Relaxed structures: Bi2RuFeO6

In Bi2RuFeO6, every Fe atom was replaced by Al or V. Each began in the structure of Bi2RuFeO6, and the atoms and the lattice relaxed within its symmetry.

Bi2RuAlO6 (P4/mmm), held on the lattice of Bi2RuFeO6, relaxed in PBEsol (VASP):
{"group": "P4/mmm", "cell": {"a": 5.554, "c": 3.839}, "sites": [["Al", "1d", 0.5, 0.5, 0.5], ["Bi", "2f", 0, 0.5, 0], ["O", "1a", 0, 0, 0], ["O", "1c", 0.5, 0.5, 0], ["O", "4k", 0.2562, 0.2562, 0.5], ["Ru", "1b", 0, 0, 0.5]]}
